WMoSi2 (P-3m1)

This crystal was built from WMoAs2 (P-3m1; itself made from MoN by substitution) by replacing As by Si.

Method
The geometry is from PBEsol (VASP, 500 eV cutoff) under symmetry constraints. Values from the machine-learned potential PET-OMat-S follow a separate relaxation.

Computing times, on virtual CPUs of a shared server
Method | k-points | One run
PBEsol (VASP) | 12×12×5 | 59 s on 1 CPU
r2SCAN (VASP) | 12×12×5 | 3.7 min on 1 CPU
PET-OMat-S | n/a | under 1 s on 1 CPU
One run is the wall time to compute the 4-atom cell from scratch, at fixed geometry with those k-points, plus any analysis of its bands, orbitals and charges, which differs between methods.

The density of states is a broadened average over interpolated bands, and can be 20% or more from the value at the Fermi level itself. The Fermi velocity is from interpolated bands, which at times puts it 10 to 20% too low.

Structure
{"space_group": "P-3m1 (No. 164)", "abc_angstrom": [3.099, 3.099, 7.015], "angles": [90, 90, 120], "sites": [["Si", "2d", 0.6667, 0.3333, 0.2518], ["Mo", "1b", 0, 0, 0.5], ["W", "1a", 0, 0, 0]]}

Properties
Formation energy (eV/atom): PBEsol gives −0.257, PET-OMat-S gives −0.179
Volume per atom (Å³): PBEsol gives 14.59, PET-OMat-S gives 14.94
Bulk modulus (GPa): PET-OMat-S gives 180
Density of states at E_F (states/eV per atom): PBEsol gives 0.47
Mean Fermi velocity (10⁵ m/s): PBEsol gives 3.4

It has no band gap in PBEsol, and the states at the Fermi level are mainly Mo d and W d.

Stability
At 0 K, PET-OMat-S finds no imaginary vibration in a supercell of 64 atoms.